Tetragonal RuPt2RhAl2 from first principles

RuPt2RhAl2 was derived from RuPt2CuAl2 (P-4m2; itself made from PtAl2 by substitution) by replacing Cu by Rh.

We optimised the atoms and lattice with plane-wave r2SCAN in our DFT code, keeping the symmetry. For comparison we relaxed it with the hybrid HSE06 (our DFT code).

Computing times, on virtual CPUs of a shared AMD EPYC server
Method | k-points | One run
r2SCAN (our DFT code) | 10×10×7 | 58 s on 1 CPU
mBEEF (VASP) | 10×10×7 | not given
r2SCAN+SOC (our DFT code) | 10×10×7 | 2 min on 1 CPU
HSE06 (our DFT code) | 8×8×6 | 68 s on 4 CPUs
One run is the wall time to compute the 6-atom cell from scratch, at fixed geometry with those k-points, plus any analysis of its bands, orbitals and charges, which differs between methods.

A machine-learned potential finds that this structure, once disturbed, distorts and gains at least 403 meV per atom. The plasma energy is the unscreened one, from the bands' slopes on the Fermi surface, which was sampled on a fine grid of its own, and not on the k-mesh. It is not the plasmon's energy, which is shifted by transitions between bands. Among metals that have been measured, Drude fits to optical data mostly come within 10% of such values for simple and noble metals. They are up to about 40% lower for transition metals and their compounds, and lower still for strongly correlated ones. The mean over directions is a root mean square, and can be far from the value in any one direction: here the values in the basal plane and along c differ by a factor of up to 1.8. Spin-orbit coupling can matter with Pt: in tests on metals with 5d elements, it lowered the plasma energy by 5% typically and 17% at most. The product ρλ of resistivity and mean free path follows from the Fermi surface alone, which was sampled on a fine grid of its own, and not on the k-mesh. It assumes one mean free path λ for all electrons, and gives neither ρ nor λ by itself. The smaller it is, the less resistivity a thin film's or wire's surfaces add. As a guide to real films it is rough: among metals that have been measured, fits to resistivity against thickness match it for some, and are larger for most, at times tenfold. The mean over directions is a harmonic one, and can be far from the value in any one direction: here the values in the basal plane and along c differ by a factor of up to 2.7. Spin-orbit coupling can matter with Pt: in tests on W and Pt, it raised ρλ by 10 to 25%. HSE06 tends to make a metal's bands too wide and its moments too large, so a GGA is often nearer to measurement.

data_RuPt2RhAl2
_symmetry_space_group_name_H-M 'P-4m2'
_symmetry_Int_Tables_number 115
_cell_length_a 3.904
_cell_length_b 3.904
_cell_length_c 6.623
_cell_angle_alpha 90
_cell_angle_beta 90
_cell_angle_gamma 90
loop_
_atom_site_label
_atom_site_fract_x
_atom_site_fract_y
_atom_site_fract_z
Al1 0.5 0.5 0.5
Al2 0 0 0.5
Rh1 0 0 0
Ru1 0.5 0.5 0
Pt1 0 0.5 0.2711

At 0 K, PBEsol in our DFT code finds it unstable against strain.

Method | Formation energy (eV/atom) | Volume per atom (Å³) | Drude plasma energy (mean over directions), in eV | Resistivity times mean free path, ρλ (mean over directions), in 10⁻¹⁶ Ω m²
r2SCAN | −0.207 | 16.82 | 4.75 | 9.3
HSE06 | −0.187 | 16.63 | n/a | n/a

It has no band gap in r2SCAN, and the states at the Fermi level are mainly Ru d and Rh d. It has none in HSE06 either.